Relaxed structures: NbSn2PtS8

In NbSn2PtS8, every S atom was replaced by Se or Te. Each began in the structure of NbSn2PtS8, and the atoms and the lattice relaxed within its symmetry.

NbSn2PtS8 (P2/m), relaxed in optPBE-vdW (VASP):
{"group": "P2/m", "cell": {"a": 5.873, "b": 7.253, "c": 6.424, "beta": 90.35}, "sites": [["Nb", "1b", 0, 0.5, 0], ["Pt", "1a", 0, 0, 0], ["S", "2m", 0.2397, 0, 0.3071], ["S", "2n", 0.248, 0.5, 0.3205], ["S", "4o", 0.2365, 0.2446, 0.8491], ["Sn", "2k", 0, 0.2477, 0.5]]}

NbSn2PtS8 (P2/m), relaxed in HSE06+D3(BJ) (our DFT code):
{"group": "P2/m", "cell": {"a": 5.538, "b": 7.051, "c": 6.265, "beta": 90.61}, "sites": [["Nb", "1b", 0, 0.5, 0], ["Pt", "1a", 0, 0, 0], ["S", "2m", 0.2484, 0, 0.31], ["S", "2n", 0.2574, 0.5, 0.3233], ["S", "4o", 0.2475, 0.2428, 0.8471], ["Sn", "2k", 0, 0.2475, 0.5]]}

NbSn2PtS8 (P2/m), relaxed in LDA (SIESTA):
{"group": "P2/m", "cell": {"a": 5.335, "b": 7.118, "c": 6.326, "beta": 90.07}, "sites": [["Nb", "1b", 0, 0.5, 0], ["Pt", "1a", 0, 0, 0], ["S", "2m", 0.2606, 0, 0.3037], ["S", "2n", 0.2721, 0.5, 0.3164], ["S", "4o", 0.2568, 0.2449, 0.8498], ["Sn", "2k", 0, 0.2477, 0.5]]}

NbSn2PtSe8 (P2/m), unstable to distortion according to a learned potential, relaxed in rVV10 (our DFT code):
{"group": "P2/m", "cell": {"a": 5.832, "b": 7.653, "c": 6.818, "beta": 90.28}, "sites": [["Nb", "1b", 0, 0.5, 0], ["Pt", "1a", 0, 0, 0], ["Se", "2m", 0.2589, 0, 0.305], ["Se", "2n", 0.2702, 0.5, 0.3134], ["Se", "4o", 0.2544, 0.2463, 0.8499], ["Sn", "2k", 0, 0.2478, 0.5]]}

NbSn2PtSe8 (P2/m), unstable to distortion according to a learned potential, relaxed in optPBE-vdW (VASP):
{"group": "P2/m", "cell": {"a": 6.128, "b": 7.571, "c": 6.757, "beta": 90.28}, "sites": [["Nb", "1b", 0, 0.5, 0], ["Pt", "1a", 0, 0, 0], ["Se", "2m", 0.2468, 0, 0.3047], ["Se", "2n", 0.2575, 0.5, 0.3159], ["Se", "4o", 0.2434, 0.2455, 0.8496], ["Sn", "2k", 0, 0.2482, 0.5]]}

NbSn2PtSe8 (P2/m), unstable to distortion according to a learned potential, relaxed in HSE06+D3(BJ) (our DFT code):
{"group": "P2/m", "cell": {"a": 5.755, "b": 7.326, "c": 6.553, "beta": 90.66}, "sites": [["Nb", "1b", 0, 0.5, 0], ["Pt", "1a", 0, 0, 0], ["Se", "2m", 0.2562, 0, 0.3092], ["Se", "2n", 0.2685, 0.5, 0.3201], ["Se", "4o", 0.2554, 0.2437, 0.8478], ["Sn", "2k", 0, 0.2483, 0.5]]}

NbSn2PtSe8 (P2/m), unstable to distortion according to a learned potential, relaxed in LDA (SIESTA) (doubtful: it relaxed to a cell whose proportions differ from the given one's by over 8%):
{"group": "P2/m", "cell": {"a": 5.543, "b": 7.451, "c": 6.672, "beta": 90.3}, "sites": [["Nb", "1b", 0, 0.5, 0], ["Pt", "1a", 0, 0, 0], ["Se", "2m", 0.2684, 0, 0.3031], ["Se", "2n", 0.2805, 0.5, 0.3114], ["Se", "4o", 0.2627, 0.246, 0.85], ["Sn", "2k", 0, 0.2478, 0.5]]}

NbSn2PtTe8 (P2/m), unstable to distortion according to a learned potential, relaxed in r2SCAN+D3(BJ) (our DFT code):
{"group": "P2/m", "cell": {"a": 6.115, "b": 8.079, "c": 7.253, "beta": 90.4}, "sites": [["Nb", "1b", 0, 0.5, 0], ["Pt", "1a", 0, 0, 0], ["Sn", "2k", 0, 0.2493, 0.5], ["Te", "2m", 0.2586, 0, 0.3015], ["Te", "2n", 0.2755, 0.5, 0.3112], ["Te", "4o", 0.2524, 0.2449, 0.8508]]}

NbSn2PtTe8 (P2/m), unstable to distortion according to a learned potential, relaxed in rVV10 (our DFT code):
{"group": "P2/m", "cell": {"a": 5.927, "b": 8.314, "c": 7.523, "beta": 91.22}, "sites": [["Nb", "1b", 0, 0.5, 0], ["Pt", "1a", 0, 0, 0], ["Sn", "2k", 0, 0.2494, 0.5], ["Te", "2m", 0.2716, 0, 0.3019], ["Te", "2n", 0.2899, 0.5, 0.3023], ["Te", "4o", 0.2604, 0.247, 0.8545]]}

NbSn2PtTe8 (P2/m), unstable to distortion according to a learned potential, relaxed in optPBE-vdW (VASP):
{"group": "P2/m", "cell": {"a": 6.078, "b": 8.236, "c": 7.46, "beta": 90.78}, "sites": [["Nb", "1b", 0, 0.5, 0], ["Pt", "1a", 0, 0, 0], ["Sn", "2k", 0, 0.2496, 0.5], ["Te", "2m", 0.2641, 0, 0.2993], ["Te", "2n", 0.2818, 0.5, 0.3034], ["Te", "4o", 0.2546, 0.2469, 0.8537]]}

NbSn2PtTe8 (P2/m), unstable to distortion according to a learned potential, relaxed in HSE06+D3(BJ) (our DFT code):
{"group": "P2/m", "cell": {"a": 5.721, "b": 7.955, "c": 7.194, "beta": 90.96}, "sites": [["Nb", "1b", 0, 0.5, 0], ["Pt", "1a", 0, 0, 0], ["Sn", "2k", 0, 0.2506, 0.5], ["Te", "2m", 0.2726, 0, 0.305], ["Te", "2n", 0.2933, 0.5, 0.3084], ["Te", "4o", 0.266, 0.2458, 0.8513]]}

NbSn2PtTe8 (P2/m), unstable to distortion according to a learned potential, relaxed in LDA (SIESTA) (doubtful: it relaxed to a cell whose proportions differ from the given one's by over 8%):
{"group": "P2/m", "cell": {"a": 5.706, "b": 8.025, "c": 7.339, "beta": 91.45}, "sites": [["Nb", "1b", 0, 0.5, 0], ["Pt", "1a", 0, 0, 0], ["Sn", "2k", 0, 0.2506, 0.5], ["Te", "2m", 0.2772, 0, 0.302], ["Te", "2n", 0.2974, 0.5, 0.3011], ["Te", "4o", 0.2658, 0.2466, 0.853]]}

NbSn2PtSe8 (P2/m), held on the lattice of NbSn2PtS8, relaxed in rVV10 (our DFT code):
{"group": "P2/m", "cell": {"a": 5.666, "b": 7.294, "c": 6.461, "beta": 90.29}, "sites": [["Nb", "1b", 0, 0.5, 0], ["Pt", "1a", 0, 0, 0], ["Se", "2m", 0.2769, 0, 0.3119], ["Se", "2n", 0.2869, 0.5, 0.3166], ["Se", "4o", 0.2718, 0.2471, 0.8468], ["Sn", "2k", 0, 0.2484, 0.5]]}

NbSn2PtSe8 (P2/m), held on the lattice of NbSn2PtS8, relaxed in optPBE-vdW (VASP):
{"group": "P2/m", "cell": {"a": 5.872, "b": 7.253, "c": 6.424, "beta": 90.35}, "sites": [["Nb", "1b", 0, 0.5, 0], ["Pt", "1a", 0, 0, 0], ["Se", "2m", 0.268, 0, 0.311], ["Se", "2n", 0.2774, 0.5, 0.3186], ["Se", "4o", 0.2637, 0.2463, 0.8472], ["Sn", "2k", 0, 0.2484, 0.5]]}

NbSn2PtSe8 (P2/m), held on the lattice of NbSn2PtS8, relaxed in HSE06+D3(BJ) (our DFT code):
{"group": "P2/m", "cell": {"a": 5.538, "b": 7.05, "c": 6.265, "beta": 90.64}, "sites": [["Nb", "1b", 0, 0.5, 0], ["Pt", "1a", 0, 0, 0], ["Se", "2m", 0.2742, 0, 0.3148], ["Se", "2n", 0.2868, 0.5, 0.3211], ["Se", "4o", 0.2733, 0.2451, 0.8461], ["Sn", "2k", 0, 0.2492, 0.5]]}

NbSn2PtSe8 (P2/m), held on the lattice of NbSn2PtS8, relaxed in LDA (SIESTA):
{"group": "P2/m", "cell": {"a": 5.335, "b": 7.118, "c": 6.326, "beta": 90.07}, "sites": [["Nb", "1b", 0, 0.5, 0], ["Pt", "1a", 0, 0, 0], ["Se", "2m", 0.2888, 0, 0.3106], ["Se", "2n", 0.2997, 0.5, 0.3136], ["Se", "4o", 0.2817, 0.2476, 0.8462], ["Sn", "2k", 0, 0.2484, 0.5]]}
